Relaxed structures: Ge4S2SeTe

In Ge4S2SeTe, every Ge atom was replaced by Cd, Sn or Pb. Each began in the structure of Ge4S2SeTe, and the atoms and the lattice relaxed within its symmetry.

Cd4S2SeTe (P4mm), unstable to distortion according to a learned potential, relaxed in rev-vdW-DF2 (VASP):
{"group": "P4mm", "cell": {"a": 3.897, "c": 12.786}, "sites": [["Cd", "1a", 0, 0, 0.1024], ["Cd", "1a", 0, 0, 0.6328], ["Cd", "1b", 0.5, 0.5, 0.33], ["Cd", "1b", 0.5, 0.5, 0.855], ["S", "1b", 0.5, 0.5, 0.1307], ["S", "1b", 0.5, 0.5, 0.6545], ["Se", "1a", 0, 0, 0.8918], ["Te", "1a", 0, 0, 0.4029]]}

Sn4S2SeTe (Pm), relaxed in rev-vdW-DF2 (VASP):
{"group": "Pm", "cell": {"a": 4.586, "b": 4.163, "c": 11.565, "beta": 90.38}, "sites": [["S", "1b", 0.0088, 0.5, 0.655], ["S", "1b", 0.4771, 0.5, 0.1447], ["Se", "1a", 0.5054, 0, 0.8601], ["Sn", "1a", 0.6379, 0, 0.6219], ["Sn", "1a", 0.8408, 0, 0.1057], ["Sn", "1b", 0.0959, 0.5, 0.879], ["Sn", "1b", 0.447, 0.5, 0.3718], ["Te", "1a", 0.9871, 0, 0.3616]]}

Sn4S2SeTe (Pm), held on the lattice of Ge4S2SeTe, relaxed in rev-vdW-DF2 (VASP):
{"group": "Pm", "cell": {"a": 4.45, "b": 3.866, "c": 10.95, "beta": 90.19}, "sites": [["S", "1b", 0.0142, 0.5, 0.6481], ["S", "1b", 0.4699, 0.5, 0.1414], ["Se", "1a", 0.5098, 0, 0.8636], ["Sn", "1a", 0.6064, 0, 0.6175], ["Sn", "1a", 0.8664, 0, 0.1027], ["Sn", "1b", 0.0727, 0.5, 0.8819], ["Sn", "1b", 0.4692, 0.5, 0.3791], ["Te", "1a", 0.9915, 0, 0.3658]]}
